Crystal record: ScIn2Al3N6 (P31m)

ScIn2Al3N6 was built from InAlN2 (P3m1; itself made from AlN by substitution) by replacing 33.3% of the In by Sc in an ordered pattern.

Structure relaxed by PBEsol in the program VASP. Also run on that structure: the hybrid B3LYP (VASP) and LAK (VASP). Relaxed separately: the machine-learned potential PET-OMat-S.

Computing times, on virtual CPUs of a shared server
Method | k-points | One run
PBEsol (VASP) | 5×6×6 | 3.1 min on 1 CPU
LAK (VASP) | 5×6×6 | 6.6 min on 2 CPUs
B3LYP (VASP) | 3×3×3 | 4.3 min on 8 CPUs
PET-OMat-S | n/a | under 1 s on 1 CPU
One run is the wall time to compute the 12-atom cell from scratch, at fixed geometry with those k-points, plus any analysis of its bands, orbitals and charges, which differs between methods.

The crystal is trigonal (P31m). Its primitive cell in fractional coordinates:
a, b, c = 5.435, 5.685, 5.685 Å; α, β, γ = 60°, 90°, 90°
N 0.8965 0 0
N 0.9063 0.3333 0.3333
N 0.9063 0.6667 0.6667
N 0.3487 0.3251 0.6749
N 0.3487 0.6749 0
N 0.3487 0 0.3251
Al 0.0043 0.3308 0.6692
Al 0.0043 0.6692 0
Al 0.0043 0 0.3308
Sc 0.4997 0 0
In 0.5061 0.3333 0.3333
In 0.5061 0.6667 0.6667

Sc has 4 N at 2.02 to 2.16 Å; Al has 4 N at 1.87 to 1.98 Å; In has 4 N at 2.10 to 2.18 Å.

Property | Method and value
Band gap (eV) | PBEsol gives 2.14, B3LYP gives 3.82, LAK gives 2.92
Formation energy (eV/atom) | PBEsol gives −0.958, PET-OMat-S gives −0.889
Volume per atom (Å³) | PBEsol gives 12.68, PET-OMat-S gives 13.02
Bulk modulus (GPa) | PET-OMat-S gives 150
Harmonic-mean electron mass (m_e) | PBEsol gives 0.301

In PBEsol the gap is indirect; the valence edge is mainly N p.

At 0 K, PET-OMat-S finds no imaginary vibration in a supercell of 24 atoms.